GdNiGe (Pnma)

The starting structure is that of YNiSi (Pnma), with Y replaced by Gd, and Si replaced by Ge.

Method
VASP relaxed the atoms and the lattice in PBE+U, with PBE PAW potentials (Ni_pv, Ge_d, Gd), a 520 eV cutoff, Gaussian smearing of 0.1 eV, U = 6 eV on Gd f and 4×6×4 k-points along the computed cell's own vectors. The spins are collinear and spin–orbit coupling is left out, so no moment has an orbital part. An atom's moment is the part within a sphere round it, so the atoms' moments needn't add up to the cell's. In a test, a search of spin orders like the one below ended with antiparallel spins for three in four known antiferromagnets, and with parallel ones for seven in eight ferromagnets.

Computing times, on virtual CPUs of a shared server
Method | k-points | Work | Runs | Total CPU time
PBE+U (VASP) | 4×6×4 | 1 cell of 12 atoms, relaxed | 4 | 7.6 h
A total includes any relaxation, mostly from another method's geometry, and further runs for band edges, spin states, other properties or references, whose cells and meshes can differ.

The PBE+U formation energy is against the pure elements, each relaxed by the same method, and has no fitted corrections. In a test on known compounds, such values lay typically 0.05 eV per atom from measured enthalpies, and over 0.18 in one case of ten. It doesn't show whether the crystal is stable against other compounds.

Structure
The crystal is orthorhombic (Pnma). Its 12-atom cell in fractional coordinates:
a, b, c = 7.051, 4.277, 7.303 Å; α, β, γ = 90°, 90°, 90°
Ni 0.8067 0.75 0.0819
Ni 0.1933 0.25 0.9181
Ni 0.3067 0.75 0.4181
Ni 0.6933 0.25 0.5819
Ge 0.8057 0.25 0.9116
Ge 0.1943 0.75 0.0884
Ge 0.3057 0.25 0.5884
Ge 0.6943 0.75 0.4116
Gd 0.4904 0.25 0.2052
Gd 0.5096 0.75 0.7948
Gd 0.9904 0.25 0.2948
Gd 0.0096 0.75 0.7052

Spin moments in μB, in the same order of atoms:
PBE+U: −0.04 −0.04 −0.04 −0.04 −0.02 −0.02 −0.02 −0.02 6.91 6.91 6.91 6.91

Results
Property | Method and value
Net spin moment of the 12-atom cell | PBE+U gives 28.65 μB
Formation energy | PBE+U gives −0.733 eV/atom
Volume | PBE+U gives 18.35 Å³ per atom

In PBE+U the state given has parallel spins, and no gap or one of under 0.1 eV. Its spins started with sizes of 1.5 μB on Ni and 7 μB on Gd. The crystal was first relaxed from a start with the spin of Gd opposed to those of the 3d metals, and two other patterns of signs were then tried at that geometry. The first state is the one given. The nearest other had antiparallel spins that cancel, and lay within 1 meV per atom of Gd of it, above or below. So small a difference leaves the true order open. The relaxation kept the symmetry of the atoms and their starting spins. Any distortions of under 0.02 Å were then averaged out.